GaB2N2P (P3m1)

This crystal was built from AlB2N2P (P3m1; itself made from BN by substitution) by replacing Al by Ga.

How was it computed?
We optimised the atoms and lattice with plane-wave r2SCAN in VASP, keeping the symmetry. We then ran the hybrid HSE03 (VASP) on the result. For comparison we relaxed it with PBEsol (Quantum ESPRESSO).

Computing times, on virtual CPUs of a shared server
Method | k-points | One run
r2SCAN (VASP) | 11×11×4 | not given
PBEsol (Quantum ESPRESSO) | 11×11×4 | 2.8 min on 1 CPU
LAK (VASP) | 11×11×4 | not given
HSE03 (VASP) | 6×6×2 | not given
One run is the wall time to compute the 6-atom cell from scratch, at fixed geometry with those k-points, plus any analysis of its bands, orbitals and charges, which differs between methods.

A machine-learned potential finds that this structure, once disturbed, distorts and gains at least 121 meV per atom. The formation energy's elemental references include orthorhombic P.

Where are the atoms?
The crystal is trigonal (P3m1). Its primitive cell in fractional coordinates:
a, b, c = 3.018, 3.018, 7.437 Å; α, β, γ = 90°, 90°, 120°
B 0 0 0.0477
B 0.3333 0.6667 0.3304
N 0.3333 0.6667 0.5312
N 0 0 0.2581
Ga 0.6667 0.3333 0.6348
P 0.6667 0.3333 0.9478

What is known of its stability?
At 0 K, the machine-learned potential MACE-MPA-0 finds no imaginary vibration in a supercell of 24 atoms.

What does the calculation predict?
Band gap (eV): r2SCAN gives 1.00, HSE03 gives 1.34, PBEsol gives 0.57
Formation energy (eV/atom): r2SCAN gives −0.468, PBEsol gives −0.467
Volume per atom (Å³): r2SCAN gives 9.78, PBEsol gives 9.68
Harmonic-mean electron mass (m_e): r2SCAN gives 0.414, PBEsol gives 0.405

In r2SCAN the gap is indirect; the valence edge is mainly P p and B p; the conduction edge is mainly B p, Ga d and Ga p. PBE in the program VASP disagrees on the formation energy, giving −0.346 eV/atom.